Relaxed structures: Cd2ZnTe3

Films of Cd2ZnTe3 with (100) faces were cut to different thicknesses. Each has the bulk's composition, and bare surfaces. Indices refer to the conventional cell of the ordered crystal (Imm2). On the cubic axes of the simpler crystal in which Zn and Cd aren't told apart, (100) is of the type {110}. The in-plane lattice was held at the bulk's, and all atoms relaxed.

The (100) surface of Cd2ZnTe3 (Imm2), 4.5 Å film, relaxed in r2SCAN:
12
Lattice="6.4314 0 0 0 13.5855 0 0 0 15.2373" pbc="T T F"
Te 1.697 0 6.264
Te 1.928 4.648 6.257
Te 1.928 8.938 6.257
Cd 2.969 2.266 7.282
Zn 2.986 6.793 7.282
Cd 2.969 11.32 7.282
Zn 6.202 0 7.956
Cd 6.185 4.527 7.956
Cd 6.185 9.058 7.956
Te 5.144 2.145 8.98
Te 4.912 6.793 8.974
Te 5.144 11.441 8.98

The (100) surface of Cd2ZnTe3 (Imm2), 4.5 Å film, relaxed in PBEsol:
12
Lattice="6.3635 0 0 0 13.4561 0 0 0 15.2373" pbc="T T F"
Te 1.684 0 6.258
Te 1.9 4.602 6.253
Te 1.9 8.854 6.253
Cd 2.941 2.246 7.28
Zn 2.957 6.728 7.287
Cd 2.941 11.21 7.28
Zn 6.139 0 7.951
Cd 6.123 4.482 7.958
Cd 6.123 8.974 7.958
Te 5.082 2.126 8.984
Te 4.866 6.728 8.979
Te 5.082 11.33 8.984

The (100) surface of Cd2ZnTe3 (Imm2), 6.7 Å film, relaxed in r2SCAN:
18
Lattice="6.4314 0 0 0 13.5855 0 0 0 17.4731" pbc="T T F"
Te 1.69 4.66 6.266
Te 1.69 8.925 6.266
Te 1.496 0 6.385
Cd 2.96 2.292 6.956
Zn 2.938 6.793 7.009
Cd 2.96 11.293 6.956
Zn 0.281 0 8.737
Te 5.12 2.183 8.737
Cd 0.283 4.566 8.737
Te 4.883 6.793 8.737
Cd 0.283 9.02 8.737
Te 5.12 11.403 8.737
Cd 2.96 2.292 10.517
Zn 2.938 6.793 10.464
Cd 2.96 11.293 10.517
Te 1.496 0 11.088
Te 1.69 4.66 11.207
Te 1.69 8.925 11.207

The (100) surface of Cd2ZnTe3 (Imm2), 6.7 Å film, relaxed in PBEsol:
18
Lattice="6.3635 0 0 0 13.4561 0 0 0 17.4731" pbc="T T F"
Te 1.662 4.614 6.279
Te 1.662 8.842 6.279
Te 1.471 0 6.393
Cd 2.923 2.27 6.984
Zn 2.912 6.728 7.034
Cd 2.923 11.186 6.984
Zn 0.286 0 8.736
Te 5.073 2.164 8.737
Cd 0.293 4.519 8.737
Te 4.857 6.728 8.737
Cd 0.293 8.937 8.737
Te 5.073 11.292 8.737
Zn 2.912 6.728 10.44
Cd 2.923 2.27 10.489
Cd 2.923 11.186 10.489
Te 1.471 0 11.079
Te 1.662 4.614 11.195
Te 1.662 8.842 11.195

The (100) surface of Cd2ZnTe3 (Imm2), 8.9 Å film, relaxed in r2SCAN:
24
Lattice="6.4314 0 0 0 13.5855 0 0 0 19.7089" pbc="T T F"
Te 1.725 4.67 6.207
Te 1.725 8.915 6.207
Te 1.472 0 6.327
Cd 2.876 2.286 7.059
Zn 2.904 6.793 7.107
Cd 2.876 11.299 7.059
Cd 0.165 4.564 8.54
Cd 0.165 9.022 8.54
Zn 0.143 0 8.577
Te 5.043 2.18 8.799
Te 5.043 11.406 8.799
Te 4.826 6.793 8.853
Te 1.61 0 10.856
Te 1.828 4.613 10.91
Te 1.828 8.972 10.91
Zn 3.358 6.793 11.132
Cd 3.381 2.229 11.169
Cd 3.381 11.356 11.169
Zn 6.12 0 12.602
Cd 6.092 4.507 12.65
Cd 6.092 9.079 12.65
Te 4.688 6.793 13.382
Te 4.94 2.122 13.502
Te 4.94 11.463 13.502

The (100) surface of Cd2ZnTe3 (Imm2), 8.9 Å film, relaxed in PBEsol:
24
Lattice="6.3635 0 0 0 13.4561 0 0 0 19.7089" pbc="T T F"
Te 1.695 4.623 6.23
Te 1.695 8.833 6.23
Te 1.457 0 6.341
Cd 2.844 2.266 7.092
Zn 2.871 6.728 7.14
Cd 2.844 11.191 7.092
Zn 0.148 0 8.583
Cd 0.167 4.518 8.553
Cd 0.167 8.938 8.553
Te 4.993 2.16 8.817
Te 4.993 11.296 8.817
Te 4.785 6.728 8.872
Te 1.603 0 10.837
Te 1.812 4.568 10.892
Te 1.812 8.888 10.892
Zn 3.33 6.728 11.126
Cd 3.349 2.21 11.156
Cd 3.349 11.246 11.156
Zn 6.053 0 12.569
Cd 6.026 4.463 12.617
Cd 6.026 8.993 12.617
Te 4.639 6.728 13.368
Te 4.877 2.105 13.479
Te 4.877 11.351 13.479
